Relaxed structures: Sr2Ag5Ga3

One point defect at a time was put into Sr2Ag5Ga3: Sr vacancy; Ga-on-Ag antisite (site 2 of 4). The perfect cell has 30 atoms. Its lattice was held, and the atoms relaxed.

Sr2Ag5Ga3 (P-4m2), relaxed in r2SCAN:
{"group": "P-4m2", "cell": {"a": 4.378, "c": 11.536}, "sites": [["Ag", "1a", 0, 0, 0], ["Ag", "1b", 0.5, 0.5, 0], ["Ag", "1c", 0.5, 0.5, 0.5], ["Ag", "2g", 0, 0.5, 0.1483], ["Ga", "1d", 0, 0, 0.5], ["Ga", "2g", 0, 0.5, 0.3723], ["Sr", "2g", 0, 0.5, 0.7412]]}

Sr2Ag5Ga3 (P-4m2), relaxed in PBEsol:
{"group": "P-4m2", "cell": {"a": 4.309, "c": 11.524}, "sites": [["Ag", "1a", 0, 0, 0], ["Ag", "1b", 0.5, 0.5, 0], ["Ag", "1c", 0.5, 0.5, 0.5], ["Ag", "2g", 0, 0.5, 0.1487], ["Ga", "1d", 0, 0, 0.5], ["Ga", "2g", 0, 0.5, 0.3703], ["Sr", "2g", 0, 0.5, 0.7444]]}

A neutral Sr vacancy in Sr2Ag5Ga3 (P-4m2), 30-atom cell, relaxed in r2SCAN:
29
Lattice="4.3775 4.3775 0 -4.3775 8.7551 0 0 0 11.5362" pbc="T T T"
Ag -2.189 6.566 0.045
Ag 0 8.755 0.038
Ag -2.144 4.322 1.722
Ag 2.189 4.378 1.746
Ag -2.233 8.81 1.722
Sr -0.001 6.566 2.953
Sr 0.001 10.944 2.953
Ga -2.152 4.363 4.283
Ga 2.189 4.378 4.28
Ga -2.226 8.77 4.283
Ga 0.005 4.384 5.744
Ga 4.372 4.371 5.744
Ag -2.189 6.566 5.766
Ag 2.166 6.571 5.785
Ga 0 8.755 5.766
Ag -2.166 10.939 5.785
Ga 0 2.189 7.198
Ga -0.03 6.572 7.262
Ga 0.03 10.939 7.262
Sr 2.189 4.378 8.557
Sr -2.185 8.755 8.598
Sr 2.185 8.755 8.598
Ag 0 2.189 9.774
Ag 0 6.565 9.855
Ag 0 10.945 9.855
Ag 2.159 2.222 11.522
Ag 0.028 4.347 11.519
Ag 4.35 4.408 11.519
Ag 2.218 6.533 11.522

A neutral Sr vacancy in Sr2Ag5Ga3 (P-4m2), 30-atom cell, relaxed in PBEsol:
29
Lattice="4.309 4.309 0 -4.309 8.6179 0 0 0 11.524" pbc="T T T"
Ag 0 8.618 0.046
Ag -2.154 6.463 0.051
Ag -2.102 4.25 1.728
Ag 2.154 4.309 1.731
Ag -2.207 8.677 1.728
Sr -0.006 6.469 2.918
Sr 0.006 10.766 2.918
Ga 2.154 4.309 4.235
Ga -2.101 4.27 4.261
Ga -2.208 8.657 4.261
Ga 0.02 4.316 5.745
Ga 4.289 4.302 5.745
Ag -2.154 6.463 5.749
Ga 0 8.618 5.746
Ag 2.129 6.451 5.784
Ag -2.129 10.785 5.784
Ga 0 2.154 7.217
Ga -0.03 6.47 7.274
Ga 0.03 10.766 7.274
Sr 2.154 4.309 8.589
Sr -2.152 8.62 8.614
Sr 2.152 8.616 8.614
Ag 0 2.154 9.765
Ag -0.009 6.471 9.835
Ag 0.009 10.765 9.835
Ag 2.133 2.181 11.505
Ag 0.022 4.286 11.502
Ag 4.287 4.332 11.502
Ag 2.176 6.437 11.505

A neutral Ga-on-Ag antisite (site 2 of 4) in Sr2Ag5Ga3 (P-4m2), 30-atom cell, relaxed in r2SCAN:
{"group": "C222", "cell": {"a": 6.191, "b": 18.572, "c": 11.536}, "sites": [["Ag", "2a", 0, 0, 0], ["Ag", "2c", 0, 0.5, 0.5], ["Ag", "4g", 0, 0.166, 0], ["Ag", "4g", 0, 0.3283, 0], ["Ag", "4h", 0, 0.1652, 0.5], ["Ag", "4k", 0.25, 0.25, 0.1522], ["Ag", "8l", 0.2357, 0.4189, 0.8553], ["Ga", "2b", 0, 0.5, 0], ["Ga", "2d", 0, 0, 0.5], ["Ga", "4h", 0, 0.3346, 0.5], ["Ga", "4k", 0.25, 0.25, 0.376], ["Ga", "8l", 0.2493, 0.4168, 0.6292], ["Sr", "4k", 0.25, 0.25, 0.7395], ["Sr", "8l", 0.2466, 0.0835, 0.2594]]}

A neutral Ga-on-Ag antisite (site 2 of 4) in Sr2Ag5Ga3 (P-4m2), 30-atom cell, relaxed in PBEsol:
{"group": "C222", "cell": {"a": 6.094, "b": 18.281, "c": 11.524}, "sites": [["Ag", "2a", 0, 0, 0], ["Ag", "2c", 0, 0.5, 0.5], ["Ag", "4g", 0, 0.1656, 0], ["Ag", "4g", 0, 0.3288, 0], ["Ag", "4h", 0, 0.1656, 0.5], ["Ag", "4k", 0.25, 0.25, 0.1517], ["Ag", "8l", 0.236, 0.419, 0.8545], ["Ga", "2b", 0, 0.5, 0], ["Ga", "2d", 0, 0, 0.5], ["Ga", "4h", 0, 0.3344, 0.5], ["Ga", "4k", 0.25, 0.25, 0.3731], ["Ga", "8l", 0.2492, 0.4168, 0.6312], ["Sr", "4k", 0.25, 0.25, 0.744], ["Sr", "8l", 0.2456, 0.0837, 0.2564]]}
